Relaxed structures: Ti3Zn2N

Films of Ti3Zn2N with (001) faces were cut to different thicknesses. Each has the bulk's composition, and bare surfaces. Indices refer to the conventional cell of the ordered crystal (P4132). The in-plane lattice was held at the bulk's, and all atoms relaxed.

The (001) surface of Ti3Zn2N (P4132), 5.1 Å film, relaxed in r2SCAN:
18
Lattice="6.8115 0 0 0 6.8115 0 0 0 17.5304" pbc="T T F"
Ti 0.028 4.148 6.526
Zn 4.535 5.62 6.856
N 6.031 2.594 7.132
Zn 2.782 3.89 7.331
Ti 2.073 6.477 7.375
Ti 4.307 1.543 7.559
Ti 0.936 2.006 8.046
Zn 6.339 6.301 8.327
N 2.708 1.005 8.765
Ti 5.365 3.662 8.765
Zn 1.193 4.636 9.203
Ti 3.709 6.045 9.484
Ti 3.246 2.604 9.972
Ti 1.369 0.37 10.156
Zn 5.593 1.079 10.199
N 4.297 4.328 10.398
Zn 0.511 2.832 10.674
Ti 5.851 5.137 11.004

The (001) surface of Ti3Zn2N (P4132), 5.1 Å film, relaxed in PBEsol:
18
Lattice="6.76 0 0 0 6.76 0 0 0 17.5304" pbc="T T F"
Ti 0.051 4.11 6.551
Zn 4.5 5.578 6.85
N 5.967 2.58 7.118
Zn 2.776 3.854 7.372
Ti 2.056 6.433 7.381
Ti 4.281 1.521 7.572
Ti 0.916 1.984 8.064
Zn 6.289 6.257 8.329
N 2.685 0.995 8.765
Ti 5.335 3.645 8.765
Zn 1.187 4.599 9.201
Ti 3.674 5.986 9.466
Ti 3.211 2.591 9.958
Ti 1.363 0.366 10.149
Zn 5.544 1.086 10.158
N 4.27 4.277 10.412
Zn 0.508 2.81 10.68
Ti 5.8 5.121 10.98

The (001) surface of Ti3Zn2N (P4132), 6.8 Å film, relaxed in r2SCAN:
24
Lattice="6.8115 0 0 0 6.8115 0 0 0 19.2204" pbc="T T F"
Ti 6.729 4.168 6.555
Zn 4.51 5.637 6.82
N 5.97 2.628 7.195
Zn 2.794 3.845 7.277
Ti 2.019 6.459 7.345
Ti 4.325 1.523 7.539
Ti 0.91 2.003 8.04
Zn 6.324 6.283 8.369
N 2.636 0.92 8.725
Ti 5.423 3.65 8.962
Zn 1.197 4.574 9.147
Ti 3.718 5.99 9.411
Ti 3.094 2.584 9.809
Zn 5.615 1.168 10.074
Ti 1.388 0.244 10.258
N 4.176 4.326 10.496
Zn 0.487 2.877 10.852
Ti 5.902 5.408 11.181
Ti 2.486 4.929 11.682
Zn 4.017 0.439 11.944
Ti 4.792 3.053 11.875
N 0.841 6.034 12.026
Zn 2.302 2.232 12.401
Ti 0.082 0.762 12.666

The (001) surface of Ti3Zn2N (P4132), 6.8 Å film, relaxed in PBEsol:
24
Lattice="6.76 0 0 0 6.76 0 0 0 19.2204" pbc="T T F"
Ti 6.712 4.136 6.587
Zn 4.484 5.592 6.83
N 5.929 2.612 7.201
Zn 2.794 3.812 7.317
Ti 2.006 6.415 7.348
Ti 4.297 1.502 7.56
Ti 0.901 1.981 8.068
Zn 6.28 6.241 8.377
N 2.621 0.913 8.725
Ti 5.376 3.63 8.96
Zn 1.191 4.546 9.155
Ti 3.687 5.94 9.403
Ti 3.073 2.56 9.817
Zn 5.569 1.166 10.065
Ti 1.384 0.25 10.26
N 4.139 4.293 10.495
Zn 0.48 2.861 10.844
Ti 5.859 5.361 11.153
Ti 2.463 4.882 11.661
Zn 3.966 0.432 11.903
Ti 4.754 3.035 11.872
N 0.831 5.992 12.02
Zn 2.276 2.212 12.39
Ti 0.048 0.756 12.633

The (001) surface of Ti3Zn2N (P4132), 8.4 Å film, relaxed in r2SCAN:
30
Lattice="6.8115 0 0 0 6.8115 0 0 0 20.9104" pbc="T T F"
Ti 6.764 4.175 6.576
Zn 4.527 5.618 6.822
N 5.997 2.613 7.176
Zn 2.802 3.843 7.298
Ti 2.033 6.481 7.314
Ti 4.363 1.518 7.531
Ti 0.91 1.981 8.076
Zn 6.348 6.317 8.356
N 2.613 0.895 8.735
Ti 5.436 3.63 8.938
Zn 1.207 4.603 9.11
Ti 3.721 6.002 9.37
Ti 3.133 2.526 9.824
Zn 5.642 1.163 10.102
Ti 1.44 0.263 10.455
N 4.216 4.298 10.455
Zn 0.54 2.873 10.808
Ti 5.988 5.382 11.086
Ti 2.513 4.793 11.54
Zn 3.911 0.496 11.8
Ti 4.884 3.078 11.973
N 0.808 5.902 12.175
Zn 2.197 2.166 12.554
Ti 6.533 0.793 12.835
Ti 0.185 4.151 13.379
Zn 4.672 5.712 13.612
Ti 2.033 6.481 13.596
N 5.901 2.518 13.734
Zn 2.896 3.987 14.088
Ti 4.34 1.751 14.334

The (001) surface of Ti3Zn2N (P4132), 8.4 Å film, relaxed in PBEsol:
30
Lattice="6.76 0 0 0 6.76 0 0 0 20.9104" pbc="T T F"
Ti 6.738 4.142 6.609
Zn 4.493 5.572 6.841
N 5.949 2.597 7.188
Zn 2.791 3.807 7.334
Ti 2.013 6.433 7.328
Ti 4.325 1.496 7.565
Ti 0.896 1.961 8.11
Zn 6.3 6.274 8.367
N 2.591 0.89 8.75
Ti 5.393 3.612 8.939
Zn 1.2 4.572 9.127
Ti 3.688 5.95 9.374
Ti 3.107 2.516 9.837
Zn 5.594 1.161 10.095
Ti 1.43 0.26 10.455
N 4.187 4.263 10.455
Zn 0.529 2.856 10.815
Ti 5.934 5.343 11.074
Ti 2.5 4.762 11.537
Zn 3.878 0.49 11.784
Ti 4.838 3.057 11.972
N 0.8 5.859 12.161
Zn 2.176 2.15 12.543
Ti 6.489 0.794 12.8
Ti 0.194 4.125 13.345
Zn 4.643 5.659 13.576
Ti 2.017 6.437 13.582
N 5.853 2.501 13.722
Zn 2.878 3.957 14.069
Ti 4.308 1.712 14.302

The (001) surface of Ti3Zn2N (P4132), 10.1 Å film, relaxed in r2SCAN:
36
Lattice="6.8115 0 0 0 6.8115 0 0 0 22.6004" pbc="T T F"
Ti 6.797 4.181 6.556
Zn 4.54 5.633 6.813
N 6.004 2.637 7.162
Zn 2.799 3.852 7.299
Ti 2.036 6.479 7.325
Ti 4.366 1.539 7.521
Ti 0.905 1.984 8.074
Zn 6.354 6.319 8.353
N 2.622 0.912 8.73
Ti 5.413 3.645 8.91
Zn 1.21 4.603 9.117
Ti 3.731 6.023 9.362
Ti 3.16 2.519 9.849
Zn 5.623 1.188 10.089
Ti 1.435 0.278 10.43
N 4.228 4.268 10.467
Zn 0.513 2.884 10.781
Ti 5.948 5.399 11.06
Ti 2.542 4.819 11.54
Zn 3.918 0.522 11.819
N 0.822 5.95 12.133
Ti 4.841 3.128 12.171
Zn 2.217 2.218 12.512
Ti 6.565 0.887 12.751
Ti 0.325 4.194 13.238
Zn 4.616 5.614 13.484
Ti 2.007 6.572 13.691
N 6.028 2.493 13.87
Zn 2.948 3.899 14.247
Ti 4.311 1.422 14.526
Ti 0.96 1.866 15.08
Ti 5.442 3.738 15.275
Zn 6.205 6.366 15.302
N 2.599 0.768 15.439
Zn 1.134 4.584 15.787
Ti 3.391 6.037 16.044

The (001) surface of Ti3Zn2N (P4132), 10.1 Å film, relaxed in PBEsol:
36
Lattice="6.76 0 0 0 6.76 0 0 0 22.6004" pbc="T T F"
Ti 0.007 4.149 6.6
Zn 4.504 5.587 6.837
N 5.956 2.62 7.18
Zn 2.792 3.816 7.345
Ti 2.019 6.433 7.341
Ti 4.328 1.515 7.56
Ti 0.892 1.964 8.112
Zn 6.305 6.275 8.371
N 2.604 0.904 8.749
Ti 5.372 3.625 8.921
Zn 1.204 4.572 9.137
Ti 3.697 5.963 9.375
Ti 3.128 2.508 9.866
Zn 5.574 1.183 10.086
Ti 1.429 0.278 10.435
N 4.198 4.229 10.478
Zn 0.502 2.867 10.795
Ti 5.901 5.358 11.053
Ti 2.521 4.782 11.547
Zn 3.882 0.513 11.805
N 0.818 5.911 12.122
Ti 4.809 3.102 12.166
Zn 2.194 2.197 12.515
Ti 6.508 0.872 12.734
Ti 0.317 4.177 13.225
Zn 4.584 5.568 13.463
Ti 1.992 6.515 13.679
N 5.984 2.476 13.852
Zn 2.925 3.865 14.229
Ti 4.272 1.416 14.489
Ti 0.948 1.865 15.041
Ti 5.399 3.707 15.259
Zn 6.172 6.324 15.255
N 2.576 0.76 15.421
Zn 1.124 4.553 15.763
Ti 3.387 5.991 16
